Relaxed structures: Nb4V2C3

The outermost plane of Nb on both faces of a (10-10) film of Nb4V2C3 was replaced by Hf, Ta or W. The film has 18 atoms in its cell. They relaxed, at the in-plane lattice that an earlier step gave it.

A (10-10) film of Nb4V2C3, about 9 Å thick ({11-20} on the underlying hexagonal axes), relaxed in PBEsol:
18
Lattice="5.2582 0 0 0 4.8099 0 0 0 20.6316" pbc="T T F"
Nb 1.787 1.077 6.537
C 3.554 4.781 6.552
V 5.171 3.71 6.721
Nb 4.414 1.268 8.003
Nb 2.604 3.543 8.011
C 0.859 4.778 8.071
Nb 1.762 1.226 9.552
V 5.248 3.707 9.553
C 3.52 4.77 9.562
Nb 4.391 1.226 11.079
V 2.619 3.707 11.078
C 0.891 4.77 11.07
Nb 1.785 1.268 12.628
Nb 5.233 3.543 12.62
C 3.489 4.778 12.561
V 2.542 3.71 13.91
Nb 4.416 1.077 14.095
C 0.925 4.781 14.08

A (10-10) film of Nb4V2C3, about 9 Å thick ({11-20} on the underlying hexagonal axes), relaxed in r2SCAN:
18
Lattice="5.2582 0 0 0 4.8099 0 0 0 20.6316" pbc="T T F"
Nb 1.776 1.069 6.481
C 3.555 4.78 6.519
V 5.183 3.724 6.669
Nb 4.42 1.278 7.972
Nb 2.597 3.536 7.983
C 0.859 4.779 8.052
Nb 1.765 1.233 9.547
V 5.243 3.696 9.552
C 3.521 4.765 9.56
Nb 4.394 1.233 11.084
V 2.614 3.696 11.08
C 0.892 4.765 11.071
Nb 5.226 3.536 12.649
C 3.489 4.779 12.58
Nb 1.791 1.278 12.659
V 2.554 3.724 13.962
C 0.926 4.78 14.112
Nb 4.405 1.069 14.151

A (10-10) film of Nb4V2C3, about 9 Å thick ({11-20} on the underlying hexagonal axes), with Hf for the outermost Nb, relaxed in PBEsol:
18
Lattice="5.2582 0 0 0 4.8099 0 0 0 20.5606" pbc="T T F"
Hf 1.794 1.106 6.376
C 3.585 4.735 6.519
V 5.15 3.661 6.733
Nb 4.401 1.264 7.961
Nb 2.613 3.558 8.001
C 0.87 4.795 8.005
Nb 1.747 1.235 9.504
V 5.246 3.718 9.511
C 3.514 4.787 9.533
V 2.617 3.718 11.049
C 0.885 4.787 11.028
Nb 4.376 1.235 11.057
Nb 1.772 1.264 12.599
Nb 5.242 3.558 12.56
C 3.5 4.795 12.555
V 2.521 3.661 13.828
C 0.956 4.735 14.042
Hf 4.423 1.106 14.185

A (10-10) film of Nb4V2C3, about 9 Å thick ({11-20} on the underlying hexagonal axes), with Hf for the outermost Nb, relaxed in r2SCAN:
18
Lattice="5.2582 0 0 0 4.8099 0 0 0 20.5606" pbc="T T F"
Hf 1.795 1.102 6.319
C 3.586 4.738 6.481
V 5.15 3.67 6.681
Nb 4.404 1.277 7.93
Nb 2.607 3.551 7.968
C 0.869 4.797 7.977
Nb 1.748 1.239 9.499
V 5.246 3.706 9.511
C 3.516 4.781 9.527
V 2.617 3.706 11.049
C 0.886 4.781 11.034
Nb 4.377 1.239 11.061
Nb 1.775 1.277 12.631
Nb 5.236 3.551 12.593
C 3.498 4.797 12.584
V 2.521 3.67 13.879
C 0.957 4.738 14.08
Hf 4.424 1.102 14.242

A (10-10) film of Nb4V2C3, about 9 Å thick ({11-20} on the underlying hexagonal axes), with Ta for the outermost Nb, spin-polarized, relaxed in PBEsol:
18
Lattice="5.2582 0 0 0 4.8099 0 0 0 20.5606" pbc="T T F"
Ta 1.789 1.107 6.535
C 3.538 4.785 6.507
V 5.168 3.697 6.679
Nb 4.411 1.265 7.961
Nb 2.61 3.539 7.972
C 0.862 4.773 8.03
Nb 1.764 1.221 9.517
V 5.252 3.708 9.515
C 3.524 4.765 9.527
Nb 4.393 1.221 11.043
V 2.623 3.708 11.046
C 0.895 4.765 11.034
C 3.491 4.773 12.53
Nb 1.782 1.265 12.6
Nb 5.239 3.539 12.589
V 2.539 3.697 13.881
Ta 4.418 1.107 14.025
C 0.909 4.785 14.054

A (10-10) film of Nb4V2C3, about 9 Å thick ({11-20} on the underlying hexagonal axes), with Ta for the outermost Nb, spin-polarized, relaxed in r2SCAN (doubtful):
18
Lattice="5.2582 0 0 0 4.8099 0 0 0 20.5606" pbc="T T F"
Ta 1.8 1.138 6.492
C 3.52 4.798 6.459
V 5.155 3.635 6.632
Nb 4.41 1.264 7.929
Nb 2.611 3.538 7.941
C 0.869 4.781 7.987
Nb 1.765 1.237 9.518
V 5.256 3.701 9.511
C 3.533 4.767 9.523
Nb 4.394 1.237 11.043
V 2.627 3.701 11.049
C 0.904 4.767 11.038
Nb 1.781 1.264 12.632
Nb 5.24 3.538 12.62
C 3.498 4.781 12.574
V 2.526 3.635 13.929
Ta 4.429 1.138 14.069
C 0.891 4.798 14.102

A (10-10) film of Nb4V2C3, about 9 Å thick ({11-20} on the underlying hexagonal axes), with W for the outermost Nb, spin-polarized, relaxed in PBEsol:
18
Lattice="5.2582 0 0 0 4.8099 0 0 0 20.5606" pbc="T T F"
C 3.501 0.002 6.476
W 1.859 1.174 6.688
V 5.125 3.671 6.686
Nb 4.417 1.251 7.96
Nb 2.61 3.533 7.956
C 0.857 4.757 8.013
Nb 1.766 1.213 9.527
V 5.258 3.699 9.517
C 3.527 4.75 9.53
Nb 4.396 1.213 11.033
V 2.628 3.699 11.044
C 0.898 4.75 11.031
C 3.486 4.757 12.548
Nb 1.788 1.251 12.6
Nb 5.239 3.533 12.604
W 4.489 1.174 13.872
V 2.496 3.671 13.875
C 0.872 0.002 14.084

A (10-10) film of Nb4V2C3, about 9 Å thick ({11-20} on the underlying hexagonal axes), with W for the outermost Nb, spin-polarized, relaxed in r2SCAN (doubtful):
18
Lattice="5.2582 0 0 0 4.8099 0 0 0 20.5606" pbc="T T F"
C 3.477 0.017 6.436
W 1.865 1.189 6.642
V 5.123 3.63 6.623
Nb 4.421 1.249 7.934
Nb 2.609 3.529 7.927
C 0.864 4.763 7.973
Nb 1.766 1.229 9.526
V 0.004 3.693 9.515
C 3.533 4.751 9.527
Nb 4.396 1.229 11.035
V 2.633 3.693 11.046
C 0.904 4.751 11.034
Nb 1.792 1.249 12.627
Nb 5.238 3.529 12.634
C 3.493 4.763 12.588
W 4.494 1.189 13.918
V 2.494 3.63 13.938
C 0.848 0.017 14.124
